Relaxed structures: VBiO3

Films of VBiO3 with (100) faces were cut to different thicknesses. Each has the bulk's composition, and bare surfaces. Indices refer to the conventional cell of the ordered crystal (Pnma). The in-plane lattice was held at the bulk's, and all atoms relaxed.

VBiO3 (Pnma), spin-polarized, relaxed in r2SCAN:
{"group": "Pnma", "cell": {"a": 5.65, "b": 7.811, "c": 5.419}, "sites": [["Bi", "4c", 0.0403, 0.25, 0.4916], ["O", "4c", 0.0282, 0.75, 0.0957], ["O", "8d", 0.2026, 0.5449, 0.6908], ["V", "4a", 0, 0, 0]]}

VBiO3 (Pnma), spin-polarized, relaxed in PBEsol:
{"group": "Pnma", "cell": {"a": 5.584, "b": 7.745, "c": 5.398}, "sites": [["Bi", "4c", 0.047, 0.25, 0.4895], ["O", "4c", 0.0234, 0.75, 0.0891], ["O", "8d", 0.2039, 0.543, 0.7002], ["V", "4a", 0, 0, 0]]}

VBiO3 (Pnma), spin-polarized, relaxed in r2SCAN+rVV10:
{"group": "Pnma", "cell": {"a": 5.628, "b": 7.793, "c": 5.402}, "sites": [["Bi", "4c", 0.0407, 0.25, 0.4916], ["O", "4c", 0.0275, 0.75, 0.0947], ["O", "8d", 0.2026, 0.5443, 0.6914], ["V", "4a", 0, 0, 0]]}

The (100) surface of VBiO3 (Pnma), 5.6 Å film, spin-polarized, relaxed in r2SCAN:
20
Lattice="7.8099 0 0 0 5.4196 0 0 0 18.0687" pbc="T T F"
O 4.068 4.104 6.758
O 7.646 4.104 6.758
Bi 1.952 5.156 6.972
Bi 5.857 0.129 7.081
O 5.857 2.413 7.973
O 1.952 3.341 7.975
V 4.015 2.912 8.126
V 7.7 2.912 8.126
O 0.351 1.014 8.261
O 3.554 1.014 8.261
O 4.256 3.724 9.808
O 7.459 3.724 9.808
V 0.11 0.202 9.943
V 3.795 0.202 9.943
O 5.857 0.631 10.094
O 1.952 5.123 10.095
Bi 1.952 2.838 10.988
Bi 5.857 2.446 11.096
O 0.163 1.394 11.31
O 3.742 1.394 11.31

The (100) surface of VBiO3 (Pnma), 5.6 Å film, spin-polarized, relaxed in PBEsol:
20
Lattice="7.7449 0 0 0 5.3978 0 0 0 18.0687" pbc="T T F"
O 4.053 4.048 6.796
O 7.565 4.048 6.796
Bi 1.936 5.082 6.939
Bi 5.809 0.144 7.248
O 1.936 3.228 7.876
O 0.254 1.054 8.193
O 3.618 1.054 8.193
O 5.809 2.504 8.203
V 3.961 2.914 8.206
V 7.657 2.914 8.206
V 0.088 0.215 9.863
V 3.784 0.215 9.863
O 4.127 3.752 9.875
O 7.491 3.752 9.875
O 1.936 5.202 9.865
O 5.809 0.53 10.193
Bi 1.936 2.843 10.82
Bi 5.809 2.383 11.13
O 0.18 1.349 11.273
O 3.692 1.349 11.273

The (100) surface of VBiO3 (Pnma), 5.6 Å film, spin-polarized, relaxed in r2SCAN+rVV10:
20
Lattice="7.7883 0 0 0 5.4033 0 0 0 18.0687" pbc="T T F"
O 4.056 4.089 6.76
O 7.626 4.089 6.76
Bi 1.947 5.145 6.973
Bi 5.841 0.135 7.095
O 5.841 2.407 7.986
O 1.947 3.328 7.979
V 4 2.903 8.129
V 7.683 2.903 8.129
O 0.348 1.009 8.256
O 3.546 1.009 8.256
O 4.243 3.71 9.813
O 7.44 3.71 9.813
V 0.106 0.202 9.94
V 3.789 0.202 9.94
O 5.841 0.627 10.09
O 1.947 5.109 10.082
Bi 1.947 2.837 10.974
Bi 5.841 2.443 11.096
O 0.162 1.387 11.309
O 3.732 1.387 11.309

The (100) surface of VBiO3 (Pnma), 8.4 Å film, spin-polarized, relaxed in r2SCAN:
30
Lattice="7.8099 0 0 0 5.4196 0 0 0 20.8608" pbc="T T F"
O 4.118 4.48 6.646
O 7.597 4.48 6.646
Bi 1.952 0.12 7.193
O 5.857 2.354 7.453
V 3.998 2.981 7.646
V 7.717 2.981 7.646
Bi 5.857 0.152 7.779
O 1.952 3.447 7.812
O 0.492 1.116 8.624
O 3.413 1.116 8.624
O 4.204 3.761 9.414
O 7.511 3.761 9.414
O 5.857 0.505 10.111
Bi 1.952 2.632 10.068
V 0 0 10.43
V 3.905 0 10.43
Bi 5.857 2.787 10.793
O 1.952 4.915 10.75
O 0.299 1.659 11.447
O 3.606 1.659 11.447
O 4.396 4.304 12.237
O 7.318 4.304 12.237
O 5.857 1.973 13.048
Bi 1.952 5.268 13.082
V 0.093 2.438 13.215
V 3.812 2.438 13.215
O 1.952 3.066 13.408
Bi 5.857 5.3 13.668
O 0.213 0.94 14.215
O 3.692 0.94 14.215

The (100) surface of VBiO3 (Pnma), 8.4 Å film, spin-polarized, relaxed in PBEsol:
30
Lattice="7.7449 0 0 0 5.3978 0 0 0 20.8608" pbc="T T F"
O 4.017 4.456 6.687
O 7.601 4.456 6.687
Bi 1.936 0.174 7.199
Bi 5.809 0.18 7.647
O 5.809 2.565 7.635
V 3.971 2.998 7.75
V 7.646 2.998 7.75
O 1.936 3.371 7.832
O 0.472 1.113 8.705
O 3.4 1.113 8.705
O 4.003 3.751 9.447
O 7.614 3.751 9.447
O 5.809 0.378 9.998
Bi 1.936 2.63 10.047
V 0 0 10.43
V 3.872 0 10.43
Bi 5.809 2.768 10.813
O 1.936 5.02 10.863
O 0.131 1.647 11.414
O 3.741 1.647 11.414
O 4.345 4.285 12.156
O 7.273 4.285 12.156
O 5.809 2.027 13.028
V 0.099 2.4 13.111
V 3.773 2.4 13.111
O 1.936 2.833 13.225
Bi 1.936 5.218 13.214
Bi 5.809 5.224 13.662
O 0.144 0.942 14.174
O 3.728 0.942 14.174

The (100) surface of VBiO3 (Pnma), 8.4 Å film, spin-polarized, relaxed in r2SCAN+rVV10:
30
Lattice="7.7883 0 0 0 5.4033 0 0 0 20.8608" pbc="T T F"
O 4.108 4.463 6.652
O 7.574 4.463 6.652
Bi 1.947 0.116 7.204
O 5.841 2.333 7.456
V 3.983 2.956 7.647
V 7.7 2.956 7.647
Bi 5.841 0.128 7.79
O 1.947 3.422 7.815
O 0.485 1.108 8.635
O 3.409 1.108 8.635
O 4.194 3.748 9.41
O 7.488 3.748 9.41
O 5.841 0.501 10.128
Bi 1.947 2.627 10.077
V 0 0 10.43
V 3.894 0 10.43
O 1.947 4.903 10.733
Bi 5.841 2.777 10.784
O 0.3 1.656 11.45
O 3.594 1.656 11.45
O 4.379 4.295 12.226
O 7.304 4.295 12.226
O 5.841 1.981 13.046
Bi 1.947 5.275 13.071
V 0.088 2.448 13.214
V 3.806 2.448 13.214
O 1.947 3.07 13.405
Bi 5.841 5.288 13.656
O 0.214 0.94 14.208
O 3.68 0.94 14.208

The (100) surface of VBiO3 (Pnma), 11.2 Å film, spin-polarized, relaxed in r2SCAN:
40
Lattice="7.8099 0 0 0 5.4196 0 0 0 23.6528" pbc="T T F"
O 4.095 4.451 6.625
O 7.62 4.451 6.625
Bi 1.952 0.025 7.073
O 5.857 2.229 7.389
Bi 5.857 0.028 7.637
V 3.99 2.925 7.722
V 7.724 2.925 7.722
O 1.952 3.403 7.749
O 0.497 1.076 8.593
O 3.408 1.076 8.593
O 4.152 3.746 9.326
O 7.563 3.746 9.326
Bi 1.952 2.434 10.016
O 5.857 0.406 10.197
V 3.918 5.314 10.378
V 7.797 5.314 10.378
O 1.952 4.934 10.639
Bi 5.857 2.504 10.823
O 0.238 1.604 11.44
O 3.667 1.604 11.44
O 4.143 4.314 12.213
O 7.572 4.314 12.213
Bi 1.952 5.214 12.829
O 5.857 2.224 13.014
V 0.013 2.604 13.275
V 3.892 2.604 13.275
O 1.952 3.116 13.456
Bi 5.857 5.144 13.637
O 0.247 1.037 14.327
O 3.658 1.037 14.327
O 4.402 3.786 15.06
O 7.313 3.786 15.06
V 0.085 0.215 15.931
V 3.82 0.215 15.931
O 5.857 0.693 15.904
Bi 1.952 2.738 16.016
O 1.952 4.939 16.263
Bi 5.857 2.735 16.58
O 0.19 1.741 17.028
O 3.715 1.741 17.028

The (100) surface of VBiO3 (Pnma), 11.2 Å film, spin-polarized, relaxed in PBEsol:
40
Lattice="7.7449 0 0 0 5.3978 0 0 0 23.6528" pbc="T T F"
O 4.043 4.403 6.684
O 7.574 4.403 6.684
Bi 1.936 0.069 7.202
O 5.809 2.355 7.543
Bi 5.809 0.04 7.695
V 3.952 2.894 7.729
V 7.665 2.894 7.729
O 1.936 3.273 7.771
O 0.447 1.044 8.718
O 3.425 1.044 8.718
O 4.127 3.683 9.402
O 7.491 3.683 9.402
Bi 1.936 2.514 10.095
O 5.809 0.397 10.186
V 3.874 5.329 10.406
V 7.743 5.329 10.406
O 1.936 4.887 10.611
Bi 5.809 2.604 10.779
O 0.284 1.565 11.535
O 3.588 1.565 11.535
O 4.157 4.264 12.118
O 7.461 4.264 12.118
Bi 1.936 5.303 12.874
O 5.809 2.189 13.042
V 0.002 2.631 13.246
V 3.871 2.631 13.246
O 1.936 3.096 13.466
Bi 5.809 5.213 13.558
O 0.254 0.985 14.251
O 3.618 0.985 14.251
O 4.32 3.743 14.935
O 7.297 3.743 14.935
V 0.08 0.195 15.924
V 3.793 0.195 15.924
O 5.809 0.574 15.882
Bi 1.936 2.739 15.958
O 1.936 5.054 16.11
Bi 5.809 2.768 16.451
O 0.17 1.704 16.969
O 3.702 1.704 16.969

The (100) surface of VBiO3 (Pnma), 11.2 Å film, spin-polarized, relaxed in r2SCAN+rVV10:
40
Lattice="7.7883 0 0 0 5.4033 0 0 0 23.6528" pbc="T T F"
O 4.081 4.438 6.639
O 7.602 4.438 6.639
Bi 1.947 0.031 7.091
O 5.841 2.219 7.402
Bi 5.841 0.021 7.662
V 3.976 2.909 7.73
V 7.706 2.909 7.73
O 1.947 3.387 7.767
O 0.489 1.068 8.61
O 3.405 1.068 8.61
O 4.141 3.732 9.335
O 7.541 3.732 9.335
Bi 1.947 2.44 10.034
O 5.841 0.409 10.206
V 3.907 5.302 10.38
V 7.775 5.302 10.38
O 1.947 4.919 10.637
Bi 5.841 2.511 10.822
O 0.241 1.599 11.447
O 3.653 1.599 11.447
O 4.135 4.301 12.206
O 7.547 4.301 12.206
Bi 1.947 5.213 12.831
O 5.841 2.218 13.016
V 0.013 2.601 13.272
V 3.881 2.601 13.272
O 1.947 3.111 13.447
Bi 5.841 5.142 13.618
O 0.247 1.03 14.318
O 3.647 1.03 14.318
O 4.383 3.769 15.043
O 7.299 3.769 15.043
V 0.082 0.207 15.923
V 3.812 0.207 15.923
O 5.841 0.686 15.886
Bi 1.947 2.723 15.991
O 1.947 4.92 16.251
Bi 5.841 2.733 16.562
O 0.187 1.736 17.014
O 3.707 1.736 17.014
